PtAgNiAl (Pmmm)

PtAgNiAl was derived from PtAgCuAl (Pmmm; itself made from Pt2CuAl by substitution) by replacing Cu by Ni.

Method
VASP relaxed the cell in r2SCAN, with PBE PAW potentials (Al, Ni, Ag, Pt), a 500 eV cutoff, Gaussian smearing of 0.1 eV. A copy was also relaxed with the machine-learned potential PET-OMat-S.

Computing times, on virtual CPUs of a shared Intel Xeon server
Method | k-points | One run
r2SCAN (VASP) | 11×10×9 | not given
r2SCAN (GPAW) | 11×10×9 | 3.1 min on 8 CPUs
SCAN (VASP) | 11×10×9 | not given
PET-OMat-S | n/a | under 1 s on 1 CPU
One run is the wall time to compute the 4-atom cell from scratch, at fixed geometry with those k-points, plus any analysis of its bands, orbitals and charges, which differs between methods.

A machine-learned potential finds that this structure, once disturbed, distorts and gains at least 11 meV per atom. The properties listed below are for a state with no moment on Ni. The Fermi velocity is from interpolated bands, which at times puts it 10 to 20% too low. The density of states is a broadened average over interpolated bands, and can be 20% or more from the value at the Fermi level itself.

Structure
The crystal is orthorhombic (Pmmm). Its primitive cell in JSON:
{"lattice_angstrom": [[0.0, 3.7599, 0.0], [3.6984, 0.0, 0.0], [0.0, 0.0, -4.0211]], "species": ["Al", "Ni", "Ag", "Pt"], "fractional": [[0.0, 0.0, 0.0], [0.0, 0.5, 0.5], [0.5, 0.0, 0.5], [0.5, 0.5, 0.0]]}

Stability
At 0 K, PET-OMat-S finds it unstable, with imaginary vibration in a supercell of 32 atoms (down to 47i cm⁻¹).

Properties
Property | r2SCAN | PET-OMat-S
Formation energy (eV/atom) | −0.393 | −0.384
Volume per atom (Å³) | 13.98 | 14.33
Bulk modulus (GPa) | n/a | 160
Density of states at E_F (states/eV per atom) | 0.28 | n/a
Mean Fermi velocity (10⁵ m/s) | 4.2 | n/a

It has no band gap in r2SCAN, and the states at the Fermi level are mainly Ni d and Pt d.